Crystal record: RuZn2 (P4/mmm)

This crystal was built from RuIn2 (P4/mmm) by replacing In by Zn.

How was it computed?
Our DFT code relaxed the cell in r2SCAN, with our DFT code's soft PAW datasets, plane waves to 500 eV, Gaussian smearing of 0.1 eV. A copy was also relaxed with the hybrid HSE06 (our DFT code).

Computing times, on virtual CPUs of a shared AMD EPYC server
Method | k-points | One run
r2SCAN (our DFT code) | 9×9×13 | 23 s on 1 CPU
rSCAN (VASP) | 9×9×13 | not given
HSE06 (our DFT code) | 7×7×11 | 52 s on 2 CPUs
One run is the wall time to compute the 3-atom cell from scratch, at fixed geometry with those k-points, plus any analysis of its bands, orbitals and charges, which differs between methods.

The plasma energy is the unscreened one, from the bands' slopes on the Fermi surface, which was sampled on a fine grid of its own, and not on the k-mesh. It is not the plasmon's energy, which is shifted by transitions between bands. Among metals that have been measured, Drude fits to optical data mostly come within 10% of such values for simple and noble metals. They are up to about 40% lower for transition metals and their compounds, and lower still for strongly correlated ones. The mean over directions is a root mean square. The resistivity is only the part that phonons cause in a perfect, ordered crystal, by the Boltzmann equation with harmonic phonons and no thermal expansion. In tests, half of 74 compounds measured 1.1 to 2 times r2SCAN's value, or 1.2 to 2.1 times PBEsol's, in part from their defects. A quarter measured more, carbides often several times as much, and a few about a third less than was computed. The mean over directions is the inverse of the mean conductivity, and is near a polycrystal's value. HSE06 tends to make a metal's bands too wide and its moments too large, so a GGA is often nearer to measurement.

Where are the atoms?
The crystal is tetragonal (P4/mmm). Its primitive cell in JSON:
{"lattice_angstrom": [[4.3817, 0.0, 0.0], [0.0, 4.3817, 0.0], [0.0, 0.0, 2.6409]], "species": ["Ru", "Zn", "Zn"], "fractional": [[0.0, 0.0, 0.0], [0.0, 0.5, 0.5], [0.5, 0.0, 0.5]]}

What does the calculation predict?
Property | r2SCAN | HSE06
Formation energy (eV/atom) | 0.038 | −0.010
Volume per atom (Å³) | 16.90 | 17.22
Resistivity from phonons at 300 K (mean over directions), in μΩ cm | 16.8 | n/a
Drude plasma energy (mean over directions), in eV | 5.34 | n/a

It has no band gap in r2SCAN, and the states at the Fermi level are mainly Ru d. It has none in HSE06 either.

What is known of its stability?
At 0 K, r2SCAN finds no imaginary vibration in a supercell of 108 atoms, though local-orbital PBEsol in the program SIESTA finds it unstable, with imaginary vibration at the zone centre (down to 61i cm⁻¹). In r2SCAN it is unstable against its elements.